Relaxed structures: Cd2Hg2SeTe3

In Cd2Hg2SeTe3, one Te atom in 12 (site 1 of 2) was replaced by As, Br or Bi. All runs used one cell of 32 atoms, in which the atoms and the lattice relaxed.

As substituting for Te (site 1 of 2) in Cd2Hg2SeTe3 (Pmm2), 1 in 12, relaxed in r2SCAN:
32
Lattice="-9.0772 -0.0021 -6.4239 9.0772 -0.0021 -6.4239 0 -9.1014 -6.4269" pbc="T T T"
Te 0 -6.909 -17.656
Hg -2.273 -6.874 -15.964
Hg 2.273 -6.874 -15.964
Se -2.266 -9.099 -14.425
Se 2.266 -9.099 -14.425
Cd 0 -4.574 -12.792
Cd -4.521 -4.532 -12.766
Cd 4.521 -4.532 -12.766
Te -4.544 -6.911 -11.257
Te 0 -6.923 -11.251
Te 4.544 -6.911 -11.257
Te 0 -2.213 -11.24
Hg -2.273 -6.923 -9.571
Hg 2.273 -6.923 -9.571
Hg -2.28 -2.201 -9.556
Hg 2.28 -2.201 -9.556
Te -2.253 -4.565 -7.989
Te 2.253 -4.565 -7.989
Te -6.809 -4.482 -8.045
Te 6.809 -4.482 -8.045
Se -6.817 -0.043 -8.038
Se 6.817 -0.043 -8.038
Cd 0 -9.097 -6.611
Cd -4.557 -0.046 -6.602
Cd 4.557 -0.046 -6.602
Cd 0 -0.116 -6.519
Cd 0 -4.478 -6.238
As 0 -2.218 -4.963
Te -4.503 -2.205 -4.776
Te 4.503 -2.205 -4.776
Hg -1.979 -2.15 -3.36
Hg 1.979 -2.15 -3.36

As substituting for Te (site 1 of 2) in Cd2Hg2SeTe3 (Pmm2), 1 in 12, relaxed in PBEsol:
32
Lattice="-8.985 -0.003 -6.3912 8.985 -0.003 -6.3912 0 -8.9949 -6.3955" pbc="T T T"
Te 0 -6.812 -17.578
Hg -2.244 -6.811 -15.9
Hg 2.244 -6.811 -15.9
Se -2.238 -8.996 -14.353
Se 2.238 -8.996 -14.353
Cd -4.481 -4.478 -12.702
Cd 0 -4.514 -12.732
Cd 4.481 -4.478 -12.702
Te -4.496 -6.828 -11.198
Te 0 -6.845 -11.198
Te 4.496 -6.828 -11.198
Te 0 -2.181 -11.183
Hg -2.244 -6.843 -9.526
Hg 2.244 -6.843 -9.526
Hg -2.258 -2.176 -9.515
Hg 2.258 -2.176 -9.515
Te -6.737 -4.443 -8.002
Te 6.737 -4.443 -8.002
Se -6.747 -0.045 -8
Se 6.747 -0.045 -8
Te -2.228 -4.51 -7.95
Te 2.228 -4.51 -7.95
Cd 0 -8.983 -6.583
Cd -4.509 -0.036 -6.568
Cd 4.509 -0.036 -6.568
Cd 0 -0.123 -6.49
Cd 0 -4.395 -6.225
As 0 -2.18 -4.897
Te -4.454 -2.175 -4.755
Te 4.454 -2.175 -4.755
Hg -1.991 -2.15 -3.313
Hg 1.991 -2.15 -3.313

Br substituting for Te (site 1 of 2) in Cd2Hg2SeTe3 (Pmm2), 1 in 12, relaxed in r2SCAN:
32
Lattice="-9.1402 -0.0061 -6.4944 9.1402 -0.0061 -6.4944 0 -9.1936 -6.503" pbc="T T T"
Hg -2.263 -7.049 -16.216
Hg 2.263 -7.049 -16.216
Te -2.269 -4.678 -14.585
Te 2.269 -4.678 -14.585
Cd -4.546 -9.145 -13.176
Cd 4.546 -9.145 -13.176
Cd -4.571 -4.643 -12.926
Cd 0 -4.634 -12.885
Cd 4.571 -4.643 -12.926
Te -4.567 -6.976 -11.364
Te 0 -7.047 -11.402
Te 4.567 -6.976 -11.364
Te 0 -2.239 -11.401
Hg -2.322 -2.214 -9.765
Hg 2.322 -2.214 -9.765
Hg -2.268 -6.932 -9.701
Hg 2.268 -6.932 -9.701
Hg -6.548 -2.222 -9.407
Hg 6.548 -2.222 -9.407
Se -2.284 -9.134 -8.084
Se 2.284 -9.134 -8.084
Te -2.304 -4.561 -8.123
Te 2.304 -4.561 -8.123
Se -2.281 -0.046 -8.115
Se 2.281 -0.046 -8.115
Cd 0 -0.021 -6.728
Cd 0 -9.176 -6.649
Cd 0 -4.568 -6.518
Br 0 -2.242 -5.033
Te 0 -6.905 -4.929
Te -4.524 -2.227 -4.95
Te 4.524 -2.227 -4.95

Br substituting for Te (site 1 of 2) in Cd2Hg2SeTe3 (Pmm2), 1 in 12, relaxed in PBEsol:
32
Lattice="-9.0461 -0.0043 -6.4295 9.0461 -0.0043 -6.4295 0 -9.0971 -6.4355" pbc="T T T"
Hg -2.242 -6.966 -16.044
Hg 2.242 -6.966 -16.044
Te -2.244 -4.621 -14.442
Te 2.244 -4.621 -14.442
Cd -4.507 -9.053 -13.042
Cd 4.507 -9.053 -13.042
Cd -4.52 -4.589 -12.799
Cd 0 -4.58 -12.759
Cd 4.52 -4.589 -12.799
Te 0 -6.96 -11.28
Te -4.521 -6.901 -11.251
Te 4.521 -6.901 -11.251
Te 0 -2.212 -11.282
Hg -2.296 -2.192 -9.657
Hg 2.296 -2.192 -9.657
Hg -2.25 -6.865 -9.598
Hg 2.25 -6.865 -9.598
Hg -6.526 -2.198 -9.359
Hg 6.526 -2.198 -9.359
Se -2.254 -9.044 -8.01
Se 2.254 -9.044 -8.01
Te -2.28 -4.513 -8.037
Te 2.28 -4.513 -8.037
Se -2.258 -0.043 -8.034
Se 2.258 -0.043 -8.034
Cd 0 -9.078 -6.575
Cd 0 -0.014 -6.647
Cd 0 -4.516 -6.439
Te 0 -6.834 -4.871
Te -4.484 -2.204 -4.901
Br 0 -2.214 -4.943
Te 4.484 -2.204 -4.901

Bi substituting for Te (site 1 of 2) in Cd2Hg2SeTe3 (Pmm2), 1 in 12, relaxed in r2SCAN:
32
Lattice="-9.1038 -0.0012 -6.5102 9.1038 -0.0012 -6.5102 0 -9.1274 -6.5119" pbc="T T T"
Te 0 -6.963 -17.844
Hg -2.324 -6.848 -16.205
Hg 2.324 -6.848 -16.205
Se -2.309 -9.102 -14.672
Se 2.309 -9.102 -14.672
Se -6.824 -9.126 -14.587
Se 6.824 -9.126 -14.587
Te -2.281 -4.528 -14.6
Te 2.281 -4.528 -14.6
Cd 0 -9.032 -13.312
Cd 0 -4.614 -12.93
Cd -4.557 -4.529 -12.918
Cd 4.557 -4.529 -12.918
Te 0 -6.957 -11.361
Te -4.553 -6.924 -11.424
Te 4.553 -6.924 -11.424
Te 0 -2.234 -11.39
Hg -2.313 -6.975 -9.713
Hg 2.313 -6.975 -9.713
Hg -2.292 -2.196 -9.728
Hg 2.292 -2.196 -9.728
Te -2.303 -4.585 -8.148
Te 2.303 -4.585 -8.148
Cd -4.543 -0.051 -6.658
Cd 4.543 -0.051 -6.658
Cd 0 -4.731 -6.518
Bi 0 -2.235 -5.124
Te -4.497 -2.209 -4.83
Te 4.497 -2.209 -4.83
Hg -2.034 -2.146 -3.229
Hg 2.034 -2.146 -3.229
Cd 0 -0.003 -0.149

Bi substituting for Te (site 1 of 2) in Cd2Hg2SeTe3 (Pmm2), 1 in 12, relaxed in PBEsol:
32
Lattice="-9.028 0.0019 -6.4478 9.028 0.0019 -6.4478 0 -9.0391 -6.4452" pbc="T T T"
Te 0 -6.883 -17.69
Hg -2.291 -6.805 -16.058
Hg 2.291 -6.805 -16.058
Se -6.765 -9.033 -14.461
Se -2.287 -9.014 -14.526
Se 2.287 -9.014 -14.526
Se 6.765 -9.033 -14.461
Te -2.266 -4.494 -14.464
Te 2.266 -4.494 -14.464
Cd 0 -8.967 -13.169
Cd 0 -4.552 -12.813
Cd -4.522 -4.487 -12.798
Cd 4.522 -4.487 -12.798
Te 0 -6.88 -11.261
Te -4.511 -6.847 -11.306
Te 4.511 -6.847 -11.306
Te 0 -2.2 -11.287
Hg -2.278 -6.891 -9.614
Hg 2.278 -6.891 -9.614
Hg -2.263 -2.174 -9.624
Hg 2.263 -2.174 -9.624
Te -2.276 -4.53 -8.061
Te 2.276 -4.53 -8.061
Cd -4.509 -0.029 -6.599
Cd 4.509 -0.029 -6.599
Cd 0 -4.638 -6.431
Bi 0 -2.191 -5.007
Te -4.475 -2.182 -4.795
Te 4.475 -2.182 -4.795
Hg -2.098 -2.156 -3.18
Hg 2.098 -2.156 -3.18
Cd 0 -0.006 -0.165
